PtAuCu2Zn4 (Pmmm)

This crystal was derived from CoAuCu2Zn4 (Pmmm; itself made from NiCuZn2 by substitution) by replacing Co by Pt.

VASP relaxed the cell in PBEsol, with PBE PAW potentials (Cu, Zn, Pt, Au), a 500 eV cutoff, Gaussian smearing of 0.1 eV. A copy was also relaxed with the machine-learned potential SevenNet-l3i5.

Computing times, on virtual CPUs of a shared server
Method | k-points | One run
PBEsol (VASP) | 11×7×7 | 99 s on 8 CPUs
TPSS (VASP) | 11×7×7 | 5 min on 16 CPUs
SevenNet-l3i5 | n/a | under 1 s on 1 CPU
One run is the wall time to compute the 8-atom cell from scratch, at fixed geometry with those k-points, plus any analysis of its bands, orbitals and charges, which differs between methods.

The density of states is a broadened average over interpolated bands, and can be 20% or more from the value at the Fermi level itself.

Method | Formation energy (eV/atom) | Volume per atom (Å³) | Bulk modulus (GPa) | Density of states at E_F (states/eV per atom)
PBEsol | −0.235 | 13.58 | n/a | 0.27
SevenNet-l3i5 | −0.248 | 14.35 | 135 | n/a

It has no band gap in PBEsol. Local-orbital PBEsol in the program SIESTA has no result, as it relaxes the parent to another structure.

At 0 K, SevenNet-l3i5 finds no imaginary vibration in a supercell of 64 atoms.

The crystal is orthorhombic (Pmmm). Its primitive cell in extended XYZ format, in Å:
8
Lattice="3.5475 0 0 0 5.5485 0 0 0 5.518" pbc="T T T"
Pt 0 0 2.759
Cu 0 0 0
Cu 0 2.774 0
Zn 1.774 1.354 1.298
Zn 1.774 1.354 4.22
Zn 1.774 4.194 1.298
Zn 1.774 4.194 4.22
Au 0 2.774 2.759